Relaxed structures: Hf4Zr11MoC8N8

A second Mo atom was put on Zr sites at different distances from the first, in Mo-doped HfZr3C2N2. All runs used one cell of 32 atoms, in which the atoms and the lattice relaxed.

Hf4Zr11MoC8N8 (Fmm2), relaxed in r2SCAN:
{"group": "Fmm2", "cell": {"a": 9.183, "b": 13.079, "c": 13.101}, "sites": [["C", "8b", 0.25, 0.25, 0.2493], ["C", "8c", 0, 0.1232, 0.3756], ["C", "8c", 0, 0.125, 0.8772], ["C", "8d", 0.2479, 0, 0.2509], ["Hf", "16e", 0.2495, 0.1241, 0.3728], ["Mo", "4a", 0, 0, 0.264], ["N", "8b", 0.25, 0.25, 0.0001], ["N", "8c", 0, 0.1246, 0.6236], ["N", "8c", 0, 0.1265, 0.1222], ["N", "8d", 0.2499, 0, 0.9994], ["Zr", "4a", 0, 0, 0.4975], ["Zr", "4a", 0, 0, 0.7514], ["Zr", "4a", 0, 0, 0.9992], ["Zr", "8c", 0, 0.2465, 0.4944], ["Zr", "8c", 0, 0.2492, 0.2496], ["Zr", "16e", 0.2445, 0.1243, 0.1281]]}

Hf4Zr11MoC8N8 (Fmm2), relaxed in PBEsol:
{"group": "Fmm2", "cell": {"a": 9.117, "b": 12.98, "c": 12.992}, "sites": [["C", "8b", 0.25, 0.25, 0.2494], ["C", "8c", 0, 0.1225, 0.3746], ["C", "8c", 0, 0.125, 0.877], ["C", "8d", 0.2468, 0, 0.2509], ["Hf", "16e", 0.2499, 0.1242, 0.3733], ["Mo", "4a", 0, 0, 0.2625], ["N", "8b", 0.25, 0.25, 0], ["N", "8c", 0, 0.1247, 0.6238], ["N", "8c", 0, 0.126, 0.123], ["N", "8d", 0.2499, 0, 0.9994], ["Zr", "4a", 0, 0, 0.4984], ["Zr", "4a", 0, 0, 0.7511], ["Zr", "4a", 0, 0, 0.9999], ["Zr", "8c", 0, 0.2467, 0.4951], ["Zr", "8c", 0, 0.2492, 0.2492], ["Zr", "16e", 0.2453, 0.1244, 0.1274]]}

Hf2Zr5MoC4N4 (Fmm2), close pair, relaxed in r2SCAN:
{"group": "Fmm2", "cell": {"a": 9.157, "b": 13.021, "c": 13.036}, "sites": [["C", "8b", 0.25, 0.25, 0.249], ["C", "8c", 0, 0.1228, 0.3758], ["C", "8c", 0, 0.126, 0.8771], ["C", "8d", 0.2488, 0, 0.251], ["Hf", "16e", 0.2475, 0.1225, 0.3743], ["Mo", "4a", 0, 0, 0.2624], ["Mo", "4a", 0, 0, 0.4888], ["N", "8b", 0.25, 0.25, 0.0005], ["N", "8c", 0, 0.1253, 0.6234], ["N", "8c", 0, 0.1257, 0.1229], ["N", "8d", 0.2467, 0, 0.9988], ["Zr", "4a", 0, 0, 0.7502], ["Zr", "4a", 0, 0, 0.9994], ["Zr", "8c", 0, 0.2469, 0.4961], ["Zr", "8c", 0, 0.2475, 0.2526], ["Zr", "16e", 0.25, 0.1234, 0.1269]]}

Hf2Zr5MoC4N4 (Fmm2), close pair, relaxed in PBEsol:
{"group": "Fmm2", "cell": {"a": 9.089, "b": 12.924, "c": 12.929}, "sites": [["C", "8b", 0.25, 0.25, 0.2492], ["C", "8c", 0, 0.1215, 0.3757], ["C", "8c", 0, 0.1257, 0.8769], ["C", "8d", 0.2469, 0, 0.251], ["Hf", "16e", 0.2487, 0.1231, 0.3746], ["Mo", "4a", 0, 0, 0.2619], ["Mo", "4a", 0, 0, 0.4894], ["N", "8b", 0.25, 0.25, 0.0003], ["N", "8c", 0, 0.1246, 0.623], ["N", "8c", 0, 0.1252, 0.1238], ["N", "8d", 0.2494, 0, 0.9988], ["Zr", "4a", 0, 0, 0.7497], ["Zr", "4a", 0, 0, 0.9999], ["Zr", "8c", 0, 0.2469, 0.4969], ["Zr", "8c", 0, 0.2476, 0.252], ["Zr", "16e", 0.2498, 0.1238, 0.1264]]}

Hf2Zr5MoC4N4 (Cm), far pair, relaxed in r2SCAN:
{"group": "Cm", "cell": {"a": 13.013, "b": 9.166, "c": 9.207, "beta": 134.84}, "sites": [["C", "2a", 0.0001, 0.5, 0.5064], ["C", "2a", 0.0047, 0, 0.5002], ["C", "2a", 0.2497, 0, 0.5012], ["C", "2a", 0.2516, 0.5, 0.5039], ["C", "4b", 0.0011, 0.245, 0.252], ["C", "4b", 0.2503, 0.2506, 0.2496], ["Hf", "4b", 0.2505, 0.251, 0.4991], ["Hf", "4b", 0.4982, 0.2497, 0.4977], ["Mo", "2a", 0.0295, 0, 0.2921], ["Mo", "2a", 0.4736, 0, 0.7142], ["N", "2a", 0.2434, 0.5, 0.992], ["N", "2a", 0.2486, 0, 0.9968], ["N", "2a", 0.4985, 0.5, 0.9946], ["N", "2a", 0.4986, 0, 0.9986], ["N", "4b", 0.2501, 0.2504, 0.7502], ["N", "4b", 0.4981, 0.2494, 0.7467], ["Zr", "2a", 0.0015, 0.5, 0.2583], ["Zr", "2a", 0.2466, 0.5, 0.244], ["Zr", "2a", 0.2479, 0, 0.2462], ["Zr", "2a", 0.2512, 0.5, 0.7532], ["Zr", "2a", 0.2526, 0, 0.7537], ["Zr", "2a", 0.4983, 0.5, 0.74], ["Zr", "4b", 0.0021, 0.2492, 0.004], ["Zr", "4b", 0.2514, 0.258, 0.0031]]}

Hf2Zr5MoC4N4 (Cm), far pair, relaxed in PBEsol:
{"group": "Cm", "cell": {"a": 12.916, "b": 9.096, "c": 9.132, "beta": 134.85}, "sites": [["C", "2a", 0, 0.5, 0.5072], ["C", "2a", 0.0041, 0, 0.4986], ["C", "2a", 0.2497, 0, 0.5009], ["C", "2a", 0.2514, 0.5, 0.5034], ["C", "4b", 0.001, 0.2443, 0.2517], ["C", "4b", 0.2504, 0.2505, 0.2499], ["Hf", "4b", 0.2507, 0.251, 0.4998], ["Hf", "4b", 0.4987, 0.2498, 0.4984], ["Mo", "2a", 0.0272, 0, 0.2882], ["Mo", "2a", 0.4757, 0, 0.7173], ["N", "2a", 0.2435, 0.5, 0.9924], ["N", "2a", 0.2487, 0, 0.9973], ["N", "2a", 0.4986, 0.5, 0.9964], ["N", "2a", 0.4991, 0, 0.998], ["N", "4b", 0.25, 0.2503, 0.7499], ["N", "4b", 0.4984, 0.248, 0.7471], ["Zr", "2a", 0.0012, 0.5, 0.2572], ["Zr", "2a", 0.2468, 0.5, 0.2439], ["Zr", "2a", 0.2477, 0, 0.2462], ["Zr", "2a", 0.2515, 0.5, 0.7539], ["Zr", "2a", 0.2528, 0, 0.754], ["Zr", "2a", 0.4987, 0.5, 0.7414], ["Zr", "4b", 0.0015, 0.2493, 0.0029], ["Zr", "4b", 0.251, 0.2567, 0.0021]]}
